Relaxed structures: Pt5PdAg2

In Pt5PdAg2, a fraction x of the Pd atoms was replaced by Li. Every composition used one cell of 16 atoms with 2 of these sites, and the atoms and the lattice relaxed.

Pt5PdAg2 (Fmmm), relaxed in r2SCAN (VASP):
{"group": "Fmmm", "cell": {"a": 5.527, "b": 5.528, "c": 16.446}, "sites": [["Ag", "8i", 0, 0, 0.2503], ["Pd", "4a", 0, 0, 0], ["Pt", "4b", 0, 0, 0.5], ["Pt", "16j", 0.25, 0.25, 0.1203]]}

Pt5PdAg2 (started in Fmmm), relaxed in PBEsol (Quantum ESPRESSO) (doubtful: it relaxed to a cell whose proportions differ from the given one's by over 8%):
{"group": "I4/mmm", "cell": {"a": 3.882, "c": 16.23}, "sites": [["Ag", "4e", 0, 0, 0.2503], ["Pd", "2a", 0, 0, 0], ["Pt", "2b", 0, 0, 0.5], ["Pt", "8g", 0, 0.5, 0.1207]]}

Pt10LiPdAg4 (Cmmm), relaxed in PBEsol (Quantum ESPRESSO) (doubtful: it relaxed to a cell whose proportions differ from the given one's by over 8%):
{"group": "Cmmm", "cell": {"a": 5.484, "b": 16.056, "c": 5.486}, "sites": [["Ag", "4i", 0, 0.2502, 0], ["Ag", "4j", 0, 0.2494, 0.5], ["Li", "2a", 0, 0, 0], ["Pd", "2c", 0, 0.5, 0.5], ["Pt", "2b", 0, 0.5, 0], ["Pt", "2d", 0, 0, 0.5], ["Pt", "16r", 0.2478, 0.1189, 0.2478]]}

Pt5LiAg2 (Fmmm), relaxed in r2SCAN (VASP):
{"group": "Fmmm", "cell": {"a": 5.517, "b": 5.519, "c": 16.019}, "sites": [["Ag", "8i", 0, 0, 0.2507], ["Li", "4a", 0, 0, 0], ["Pt", "4b", 0, 0, 0.5], ["Pt", "16j", 0.25, 0.25, 0.1162]]}

Pt5LiAg2 (Fmmm), relaxed in PBEsol (Quantum ESPRESSO) (doubtful: it relaxed to a cell whose proportions differ from the given one's by over 8%):
{"group": "Fmmm", "cell": {"a": 5.482, "b": 5.483, "c": 15.812}, "sites": [["Ag", "8i", 0, 0, 0.2505], ["Li", "4a", 0, 0, 0], ["Pt", "4b", 0, 0, 0.5], ["Pt", "16j", 0.25, 0.25, 0.1168]]}
